Orthorhombic CdIn2Se2Te2 from first principles

This crystal was derived from CdIn2Se2Te2 (C2; itself made from CdIn2Te4 by substitution) by rearranging the Cd and In atoms into a pattern of space group Ama2.

PBE: plane-wave DFT (VASP), gave the structure
HSE06@PBE: hybrid DFT (GPAW), at the PBE geometry
MACE-MPA-0: machine-learned potential, relaxed for itself

Computing times, on virtual CPUs of a shared server
Method | k-points | One run
PBE (VASP) | 4×4×3 | not given
r2SCAN (VASP) | 4×4×3 | not given
HSE06@PBE (GPAW) | 2×2×2 | 2.6 min on 4 CPUs
MACE-MPA-0 | n/a | under 1 s on 1 CPU
One run is the wall time to compute the 14-atom cell from scratch, at fixed geometry with those k-points, plus any analysis of its bands, orbitals and charges, which differs between methods.

Spin-orbit coupling is left out of the properties listed below, though the crystal holds Te.

Property | Method and value
Band gap (eV) | PBE gives 0.20, HSE06@PBE gives 0.79
Formation energy (eV/atom) | PBE gives −0.456, MACE-MPA-0 gives −0.486
Volume per atom (Å³) | PBE gives 34.05, MACE-MPA-0 gives 34.09
Bulk modulus (GPa) | MACE-MPA-0 gives 25

The PBE gap is so narrow that the bands may be crossed or inverted.

At 0 K, MACE-MPA-0 finds no imaginary vibration at the zone centre. In PBE another ordering, of space group C2, lies 16 meV/atom lower.

The crystal is orthorhombic (Ama2). Its primitive cell in extended XYZ format, in Å:
14
Lattice="-0.0001 -6.1016 -4.4954 -0.0001 6.1016 -4.4954 8.6889 0 -0.0001" pbc="T T T"
Se 6.474 4.388 -4.343
Se 2.13 -1.586 -4.428
Se 6.474 -1.586 -4.476
Se 2.13 4.388 -4.561
Cd 8.647 5.923 -4.452
Cd 4.302 5.923 -4.452
In 4.302 0.045 -4.452
In 8.647 0.045 -4.452
In 2.13 -2.964 -6.782
In 6.474 3.138 -6.617
Te 0.202 1.666 -6.749
Te 4.546 1.666 -2.154
Te 4.058 1.666 -6.749
Te 8.402 1.666 -2.154